Computed properties of Ag5Al2 (P-1)

The starting structure is a calculated one from the Alexandria database (agm003258667).

How was it computed?
Structure relaxed by PBEsol in the program VASP. Relaxed separately: the machine-learned potential PET-OMat-S and r2SCAN (VASP).

Computing times, on virtual CPUs of a shared Intel Xeon server
Method | k-points | One run
PBEsol (VASP) | 8×8×7 | 2.4 min on 2 CPUs
r2SCAN (VASP) | 8×8×7 | 2.1 min on 6 CPUs
HSE06 (VASP) | 6×6×6 | 16 min on 16 CPUs
PET-OMat-S | n/a | under 1 s on 1 CPU
One run is the wall time to compute the 7-atom cell from scratch, at fixed geometry with those k-points, plus any analysis of its bands, orbitals and charges, which differs between methods. HSE06 (VASP) takes its exact exchange from every second k-point along each axis.

The density of states is a broadened average over interpolated bands, and can be 20% or more from the value at the Fermi level itself.

Where are the atoms?
The crystal is triclinic (P-1). Its primitive cell in extended XYZ format, in Å:
7
Lattice="4.8257 0.1507 -0.0308 -1.1529 4.7898 -0.0272 -0.592 -1.0109 4.8739" pbc="T T T"
Al 0.62 3.402 3.443
Al 2.461 0.527 1.373
Ag 0 0 0
Ag 0.066 0.828 2.72
Ag 3.014 3.102 2.096
Ag 0.643 2.737 0.673
Ag 2.438 1.193 4.143

What does the calculation predict?
Property | Method and value
Formation energy (eV/atom) | PBEsol gives −0.095, PET-OMat-S gives −0.073, r2SCAN gives −0.040
Volume per atom (Å³) | PBEsol gives 16.18, PET-OMat-S gives 17.07, r2SCAN gives 16.60
Bulk modulus (GPa) | PET-OMat-S gives 93
Density of states at E_F (states/eV per atom) | PBEsol gives 0.26, r2SCAN gives 0.26

It has no band gap in PBEsol, and the states at the Fermi level are mainly Ag d and Ag p. It has none in HSE06 either.

What is known of its stability?
At 0 K, PET-OMat-S finds a vibration that is very soft or unstable.